Relaxed structures: RhPt3Pd3

Films of RhPt3Pd3 were cut with (0001) or (10-11) faces. Each has the bulk's composition, and bare surfaces. Indices refer to the conventional cell of the ordered crystal (R-3). On the hexagonal axes of the simpler crystal in which Pd and Pt aren't told apart, (0001) is of the type {0001}. The in-plane lattice was held at the bulk's, and all atoms relaxed.

The (0001) surface of RhPt3Pd3 (R-3), 9.0 Å film, relaxed in r2SCAN:
28
Lattice="7.3081 0 0 -3.654 6.329 0 0 0 19.7434" pbc="T T F"
Pd 4.174 0.574 6.446
Pd 2.064 2.427 6.446
Pd 4.724 3.328 6.446
Pt -0.501 1.508 6.545
Pt 2.598 5.141 6.545
Pt -2.097 6.009 6.545
Rh 0 4.219 6.578
Rh 0 0 8.762
Pd 2.606 0.927 8.752
Pd 5.202 1.794 8.752
Pt 0.529 2.701 8.765
Pd 3.154 3.608 8.752
Pt -1.579 4.52 8.765
Pt 1.05 5.436 8.765
Pd 5.76 0.316 10.991
Pd 1.048 1.183 10.991
Rh 3.654 2.11 10.982
Pt -1.05 3.002 10.978
Pt 1.579 3.918 10.978
Pd 4.154 4.83 10.991
Pt -0.529 5.737 10.978
Pt 4.155 0.601 13.199
Pt 2.097 2.43 13.199
Pt 4.71 3.298 13.199
Rh 0 4.219 13.166
Pd -0.52 1.536 13.297
Pd 2.584 5.111 13.297
Pd -2.064 6.012 13.297

The (0001) surface of RhPt3Pd3 (R-3), 9.0 Å film, relaxed in PBEsol:
28
Lattice="7.2578 0 0 -3.6289 6.2854 0 0 0 19.7434" pbc="T T F"
Pd 4.147 0.574 6.475
Pd 2.053 2.406 6.475
Pd 4.687 3.305 6.475
Pt -0.502 1.498 6.557
Rh 0 4.19 6.596
Pt 2.583 5.102 6.557
Pt -2.081 5.972 6.557
Rh 0 0 8.765
Pd 2.59 0.916 8.76
Pd 5.17 1.785 8.76
Pt 0.524 2.682 8.767
Pd 3.127 3.585 8.76
Pt -1.568 4.49 8.767
Pt 1.044 5.399 8.767
Pd 5.717 0.31 10.983
Pd 1.039 1.179 10.983
Rh 3.629 2.095 10.978
Pt -1.044 2.982 10.977
Pt 1.568 3.89 10.977
Pd 4.131 4.796 10.983
Pt -0.524 5.698 10.977
Rh 0 4.19 13.147
Pt 4.131 0.598 13.187
Pt 2.081 2.409 13.187
Pt 4.675 3.279 13.187
Pd -0.518 1.521 13.269
Pd 2.571 5.076 13.269
Pd -2.053 5.974 13.269

The (10-11) surface of RhPt3Pd3 (R-3), 11.4 Å film, relaxed in r2SCAN:
28
Lattice="6.1709 0.0016 0 -1.8451 5.8886 0 0 0 23.989" pbc="T T F"
Pt 1.782 0.561 6.685
Pt -0.541 1.801 7.026
Pd 3.078 2.868 7.252
Rh 0.555 4.074 7.709
Pt 4.29 5.16 8.034
Pd 3.75 0.459 8.441
Pd 1.252 1.718 9.027
Pd 4.913 2.836 9.371
Pd 2.478 4.042 9.708
Pt 0.004 5.164 10.137
Rh 5.557 0.44 10.541
Pd 3.116 1.614 10.979
Pt 0.611 2.771 11.419
Pt 4.294 3.969 11.798
Pt 1.879 5.098 12.191
Pt 1.236 0.406 12.57
Pd 4.903 1.564 13.01
Rh 2.462 2.739 13.448
Pt -0.002 3.901 13.852
Pd 3.696 5.025 14.281
Pd 3.106 0.342 14.618
Pd 0.595 1.459 14.962
Pd 4.268 2.719 15.548
Pt 1.883 3.907 15.955
Rh -0.552 4.991 16.28
Pd 4.94 0.31 16.737
Pt 2.389 1.376 16.963
Pt 0.065 2.616 17.304

The (10-11) surface of RhPt3Pd3 (R-3), 11.4 Å film, relaxed in PBEsol:
28
Lattice="6.1307 0 0 -1.8346 5.8497 0 0 0 23.989" pbc="T T F"
Pt 1.779 0.565 6.717
Pt -0.547 1.78 7.057
Pd 3.058 2.85 7.306
Rh 0.559 4.042 7.74
Pt 4.262 5.133 8.066
Pd 3.722 0.46 8.474
Pd 1.24 1.703 9.04
Pd 4.884 2.823 9.387
Pd 2.454 4.015 9.729
Pt -0.001 5.136 10.147
Rh 5.521 0.439 10.554
Pd 3.092 1.605 10.985
Pt 0.607 2.754 11.418
Pt 4.268 3.938 11.799
Pt 1.863 5.066 12.19
Pt 1.227 0.401 12.571
Pd 4.873 1.55 13.004
Rh 2.445 2.716 13.435
Pt 0.001 3.868 13.842
Pd 3.677 4.99 14.26
Pd 3.081 0.332 14.602
Pd 0.595 1.452 14.949
Pd 4.244 2.695 15.515
Pt 1.869 3.872 15.923
Rh -0.559 4.963 16.249
Pd 4.907 0.305 16.683
Pt 2.382 1.375 16.932
Pt 0.056 2.59 17.272
